Relaxed structures: In5P2As3

In In5P2As3, every In atom was replaced by Al or Ga. Each began in the structure of In5P2As3, and the atoms and the lattice relaxed within its symmetry.

Al5P2As3 (R3m), relaxed in PBEsol (Quantum ESPRESSO):
{"group": "R3m", "cell": {"a": 3.955, "c": 48.455}, "sites": [["Al", "3a", 0, 0, 0.0524], ["Al", "3a", 0, 0, 0.2492], ["Al", "3a", 0, 0, 0.45], ["Al", "3a", 0, 0, 0.6508], ["Al", "3a", 0, 0, 0.8476], ["As", "3a", 0, 0, 0.0017], ["As", "3a", 0, 0, 0.1985], ["As", "3a", 0, 0, 0.6001], ["P", "3a", 0, 0, 0.401], ["P", "3a", 0, 0, 0.7987]]}

Ga5P2As3 (R3m), held on the lattice of In5P2As3, relaxed in PBEsol (Quantum ESPRESSO):
{"group": "R3m", "cell": {"a": 4.244, "c": 51.984}, "sites": [["As", "3a", 0, 0, 0.4002], ["As", "3a", 0, 0, 0.8018], ["As", "3a", 0, 0, 0.9986], ["Ga", "3a", 0, 0, 0.1524], ["Ga", "3a", 0, 0, 0.3492], ["Ga", "3a", 0, 0, 0.55], ["Ga", "3a", 0, 0, 0.7508], ["Ga", "3a", 0, 0, 0.9476], ["P", "3a", 0, 0, 0.2009], ["P", "3a", 0, 0, 0.5985]]}
